Relaxed structures: Ni3Pd3Sn2

In Ni3Pd3Sn2, every Pd atom was replaced by Co, Ag or Au. Each began in the structure of Ni3Pd3Sn2, and the atoms and the lattice relaxed within its symmetry.

Ni3Pd3Sn2 (Pmm2), relaxed in PBE (VASP):
{"group": "Pmm2", "cell": {"a": 4.484, "b": 5.653, "c": 4.688}, "sites": [["Ni", "1c", 0.5, 0, 0.6854], ["Ni", "2g", 0, 0.2333, 0.8212], ["Pd", "1b", 0, 0.5, 0.3254], ["Pd", "2h", 0.5, 0.2444, 0.1664], ["Sn", "1a", 0, 0, 0.3321], ["Sn", "1d", 0.5, 0.5, 0.682]]}

Ni3Co3Sn2 (Pmm2), spin-polarized, relaxed in PBE (VASP):
{"group": "Pmm2", "cell": {"a": 4.261, "b": 5.326, "c": 4.585}, "sites": [["Co", "1b", 0, 0.5, 0.3022], ["Co", "2h", 0.5, 0.251, 0.1644], ["Ni", "1c", 0.5, 0, 0.6968], ["Ni", "2g", 0, 0.2492, 0.8351], ["Sn", "1a", 0, 0, 0.335], ["Sn", "1d", 0.5, 0.5, 0.6669]]}

Ni3Ag3Sn2 (Pmm2), relaxed in PBEsol (our DFT code):
{"group": "Pmm2", "cell": {"a": 4.408, "b": 5.589, "c": 4.962}, "sites": [["Ag", "1b", 0, 0.5, 0.3145], ["Ag", "2h", 0.5, 0.2393, 0.1491], ["Ni", "1c", 0.5, 0, 0.6695], ["Ni", "2g", 0, 0.2458, 0.8262], ["Sn", "1a", 0, 0, 0.3818], ["Sn", "1d", 0.5, 0.5, 0.6835]]}

Ni3Au3Sn2 (Pmm2), unstable to distortion according to a learned potential, relaxed in PBEsol (our DFT code):
{"group": "Pmm2", "cell": {"a": 4.345, "b": 5.711, "c": 5.033}, "sites": [["Au", "1b", 0, 0.5, 0.3212], ["Au", "2h", 0.5, 0.2361, 0.1397], ["Ni", "1c", 0.5, 0, 0.6771], ["Ni", "2g", 0, 0.2523, 0.8238], ["Sn", "1a", 0, 0, 0.3944], ["Sn", "1d", 0.5, 0.5, 0.6802]]}

Ni3Au3Sn2 (Pmm2), unstable to distortion according to a learned potential, relaxed in PBE (VASP):
{"group": "Pmm2", "cell": {"a": 4.369, "b": 5.825, "c": 5.172}, "sites": [["Au", "1b", 0, 0.5, 0.3212], ["Au", "2h", 0.5, 0.235, 0.137], ["Ni", "1c", 0.5, 0, 0.6816], ["Ni", "2g", 0, 0.2546, 0.8205], ["Sn", "1a", 0, 0, 0.3997], ["Sn", "1d", 0.5, 0.5, 0.6824]]}

Ni3Ag3Sn2 (Pmm2), held on the lattice of Ni3Pd3Sn2, relaxed in PBEsol (our DFT code):
{"group": "Pmm2", "cell": {"a": 4.415, "b": 5.56, "c": 4.626}, "sites": [["Ag", "1b", 0, 0.5, 0.3165], ["Ag", "2h", 0.5, 0.2404, 0.1605], ["Ni", "1c", 0.5, 0, 0.6716], ["Ni", "2g", 0, 0.2406, 0.8256], ["Sn", "1a", 0, 0, 0.3558], ["Sn", "1d", 0.5, 0.5, 0.6839]]}

Ni3Ag3Sn2 (Pmm2), held on the lattice of Ni3Pd3Sn2, relaxed in PBE (VASP):
{"group": "Pmm2", "cell": {"a": 4.484, "b": 5.653, "c": 4.688}, "sites": [["Ag", "1b", 0, 0.5, 0.3162], ["Ag", "2h", 0.5, 0.2401, 0.161], ["Ni", "1c", 0.5, 0, 0.6714], ["Ni", "2g", 0, 0.24, 0.8247], ["Sn", "1a", 0, 0, 0.3556], ["Sn", "1d", 0.5, 0.5, 0.6854]]}
